Crystal record: HgZrN2 (R-3m)

This crystal was derived from CdZrN2 (R-3m; itself made from ScN by substitution) by replacing Cd by Hg.

Structure relaxed by PBE in the program VASP. Also run on that structure: the hybrid HSE06@PBE (GPAW). Relaxed separately: the machine-learned potential MACE-MPA-0 and LAK (VASP).

Computing times, on virtual CPUs of a shared server
Method | k-points | One run
PBE (VASP) | 13×13×13 | not given
LAK (VASP) | 13×13×13 | not given
HSE06@PBE (GPAW) | 8×8×8 | 33 min on 8 CPUs
MACE-MPA-0 | n/a | under 1 s on 1 CPU
One run is the wall time to compute the 4-atom cell from scratch, at fixed geometry with those k-points, plus any analysis of its bands, orbitals and charges, which differs between methods.

A machine-learned potential finds that this structure, once disturbed, distorts and gains at least 267 meV per atom. Spin-orbit coupling is left out of the properties listed below, though the crystal holds Hg.

The crystal is trigonal (R-3m). Its primitive cell in fractional coordinates:
a, b, c = 3.384, 3.384, 5.897 Å; α, β, γ = 106.67°, 90°, 60°
N 0.7323 0.5354 0.803
N 0.2677 0.4646 0.197
Zr 0 0 0
Hg 0.5 0 0.5

Zr has 6 N at 2.24 Å; Hg has 6 N at 2.58 Å.

At 0 K, MACE-MPA-0 finds it unstable against strain.

Property | PBE | HSE06@PBE | MACE-MPA-0 | LAK
Band gap (eV) | 0.20 | 1.09 | n/a | 0.39
Formation energy (eV/atom) | −0.290 | n/a | −0.310 | −0.326
Volume per atom (Å³) | 13.79 | n/a | 13.69 | 14.15

Local-orbital WC in the program SIESTA disagrees on the formation energy, giving −0.759 eV/atom. VdW-DF-cx in the program Quantum ESPRESSO disagrees on the formation energy, giving −0.477 eV/atom.